Relaxed structures: Rb4SiO4

A uniaxial stress strained Rb4SiO4 along [100]. Positive strain is tensile. Indices refer to the conventional cell of the ordered crystal (P-1). The atoms and the rest of the lattice relaxed, so that the only stress is the imposed one.

Rb4SiO4 (P-1), relaxed in r2SCAN (VASP):
{"group": "P-1", "cell": {"a": 6.734, "b": 6.842, "c": 9.29, "alpha": 82.76, "beta": 73.9, "gamma": 61.58}, "sites": [["O", "2i", 0.1408, 0.5954, 0.6695], ["O", "2i", 0.1485, 0.064, 0.1306], ["O", "2i", 0.2677, 0.0674, 0.379], ["O", "2i", 0.2779, 0.3714, 0.1653], ["Rb", "2i", 0.07, 0.761, 0.3637], ["Rb", "2i", 0.2552, 0.7165, 0.9551], ["Rb", "2i", 0.3519, 0.2075, 0.8645], ["Rb", "2i", 0.4978, 0.2694, 0.4456], ["Si", "2i", 0.1344, 0.2316, 0.2519]]}

Rb4SiO4 (P-1), relaxed in PBEsol (GPAW):
{"group": "P-1", "cell": {"a": 6.728, "b": 6.839, "c": 9.21, "alpha": 82.59, "beta": 73.89, "gamma": 61.48}, "sites": [["O", "2i", 0.1452, 0.597, 0.6688], ["O", "2i", 0.1532, 0.0632, 0.1264], ["O", "2i", 0.27, 0.065, 0.3806], ["O", "2i", 0.2767, 0.3775, 0.1659], ["Rb", "2i", 0.0711, 0.7664, 0.3642], ["Rb", "2i", 0.2543, 0.7183, 0.9537], ["Rb", "2i", 0.355, 0.2102, 0.8647], ["Rb", "2i", 0.4917, 0.2722, 0.4467], ["Si", "2i", 0.1347, 0.2326, 0.2514]]}

Rb4SiO4 (P-1), -1% uniaxial strain along [100], relaxed in r2SCAN (VASP):
{"group": "P-1", "cell": {"a": 6.666, "b": 6.831, "c": 9.328, "alpha": 83.01, "beta": 73.91, "gamma": 61.97}, "sites": [["O", "2i", 0.142, 0.5927, 0.6699], ["O", "2i", 0.1456, 0.0628, 0.1326], ["O", "2i", 0.2659, 0.0683, 0.3791], ["O", "2i", 0.2815, 0.368, 0.1646], ["Rb", "2i", 0.0713, 0.7572, 0.3636], ["Rb", "2i", 0.2547, 0.7146, 0.9566], ["Rb", "2i", 0.3516, 0.205, 0.8649], ["Rb", "2i", 0.4985, 0.7326, 0.5546], ["Si", "2i", 0.1337, 0.2311, 0.2523]]}

Rb4SiO4 (P-1), -1% uniaxial strain along [100], relaxed in PBEsol (GPAW):
{"group": "P-1", "cell": {"a": 6.663, "b": 6.831, "c": 9.242, "alpha": 82.75, "beta": 73.91, "gamma": 61.83}, "sites": [["O", "2i", 0.1461, 0.5957, 0.6689], ["O", "2i", 0.1517, 0.0625, 0.1276], ["O", "2i", 0.2695, 0.0651, 0.3805], ["O", "2i", 0.2793, 0.3759, 0.1657], ["Rb", "2i", 0.0714, 0.7641, 0.3643], ["Rb", "2i", 0.2539, 0.7174, 0.9549], ["Rb", "2i", 0.3548, 0.2093, 0.8649], ["Rb", "2i", 0.4939, 0.2712, 0.4468], ["Si", "2i", 0.1345, 0.2322, 0.2517]]}

Rb4SiO4 (P-1), -2% uniaxial strain along [100], relaxed in r2SCAN (VASP):
{"group": "P-1", "cell": {"a": 6.6, "b": 6.78, "c": 9.375, "alpha": 83.7, "beta": 73.79, "gamma": 62.9}, "sites": [["O", "2i", 0.1339, 0.0577, 0.1393], ["O", "2i", 0.1387, 0.5804, 0.673], ["O", "2i", 0.2563, 0.0711, 0.3829], ["O", "2i", 0.2998, 0.3478, 0.1614], ["Rb", "2i", 0.0788, 0.7408, 0.3634], ["Rb", "2i", 0.2488, 0.705, 0.9618], ["Rb", "2i", 0.3573, 0.1876, 0.8656], ["Rb", "2i", 0.4836, 0.7417, 0.5591], ["Si", "2i", 0.1325, 0.2286, 0.2538]]}

Rb4SiO4 (P-1), -2% uniaxial strain along [100], relaxed in PBEsol (GPAW):
{"group": "P-1", "cell": {"a": 6.596, "b": 6.78, "c": 9.289, "alpha": 83.32, "beta": 73.87, "gamma": 62.73}, "sites": [["O", "2i", 0.1423, 0.5851, 0.6707], ["O", "2i", 0.143, 0.0587, 0.133], ["O", "2i", 0.2631, 0.0662, 0.3832], ["O", "2i", 0.2957, 0.3601, 0.1634], ["Rb", "2i", 0.0745, 0.751, 0.3641], ["Rb", "2i", 0.2489, 0.7103, 0.9596], ["Rb", "2i", 0.3599, 0.196, 0.8656], ["Rb", "2i", 0.4945, 0.7348, 0.5565], ["Si", "2i", 0.1346, 0.2301, 0.2532]]}

Rb4SiO4 (P-1), -3% uniaxial strain along [100], relaxed in r2SCAN (VASP):
{"group": "P-1", "cell": {"a": 6.532, "b": 6.763, "c": 9.419, "alpha": 84.12, "beta": 73.73, "gamma": 63.38}, "sites": [["O", "2i", 0.1273, 0.0552, 0.1427], ["O", "2i", 0.1399, 0.576, 0.6742], ["O", "2i", 0.2521, 0.0736, 0.3836], ["O", "2i", 0.3047, 0.341, 0.1596], ["Rb", "2i", 0.0828, 0.7344, 0.3632], ["Rb", "2i", 0.2472, 0.701, 0.9637], ["Rb", "2i", 0.3579, 0.1811, 0.866], ["Rb", "2i", 0.4771, 0.7463, 0.5598], ["Si", "2i", 0.1304, 0.2279, 0.2543]]}

Rb4SiO4 (P-1), -3% uniaxial strain along [100], relaxed in PBEsol (GPAW):
{"group": "P-1", "cell": {"a": 6.528, "b": 6.749, "c": 9.331, "alpha": 83.8, "beta": 73.86, "gamma": 63.4}, "sites": [["O", "2i", 0.1358, 0.0553, 0.1371], ["O", "2i", 0.1411, 0.5789, 0.6725], ["O", "2i", 0.258, 0.0678, 0.3848], ["O", "2i", 0.3055, 0.3492, 0.1616], ["Rb", "2i", 0.0779, 0.7423, 0.3639], ["Rb", "2i", 0.2458, 0.7047, 0.9626], ["Rb", "2i", 0.3621, 0.1866, 0.866], ["Rb", "2i", 0.4861, 0.7397, 0.5585], ["Si", "2i", 0.1336, 0.2285, 0.254]]}

Rb4SiO4 (P-1), -3% uniaxial strain along [100], other dimensions held, relaxed in r2SCAN (VASP):
{"group": "P-1", "cell": {"a": 6.532, "b": 6.797, "c": 9.268, "alpha": 83.12, "beta": 74.37, "gamma": 62.28}, "sites": [["O", "2i", 0.1382, 0.0582, 0.1371], ["O", "2i", 0.1433, 0.5835, 0.6733], ["O", "2i", 0.2598, 0.068, 0.3842], ["O", "2i", 0.2939, 0.354, 0.163], ["Rb", "2i", 0.0755, 0.7469, 0.3624], ["Rb", "2i", 0.2523, 0.707, 0.9611], ["Rb", "2i", 0.3525, 0.1947, 0.8638], ["Rb", "2i", 0.49, 0.7359, 0.559], ["Si", "2i", 0.1322, 0.2287, 0.2536]]}

Rb4SiO4 (P-1), -3% uniaxial strain along [100], other dimensions held, relaxed in PBEsol (GPAW):
{"group": "P-1", "cell": {"a": 6.528, "b": 6.799, "c": 9.186, "alpha": 82.94, "beta": 74.37, "gamma": 62.13}, "sites": [["O", "2i", 0.1481, 0.0588, 0.1299], ["O", "2i", 0.1487, 0.5906, 0.6707], ["O", "2i", 0.267, 0.0639, 0.3834], ["O", "2i", 0.286, 0.369, 0.165], ["Rb", "2i", 0.0726, 0.7586, 0.3628], ["Rb", "2i", 0.2539, 0.7124, 0.9573], ["Rb", "2i", 0.3533, 0.2048, 0.8639], ["Rb", "2i", 0.4977, 0.2708, 0.4448], ["Si", "2i", 0.1336, 0.2304, 0.2525]]}
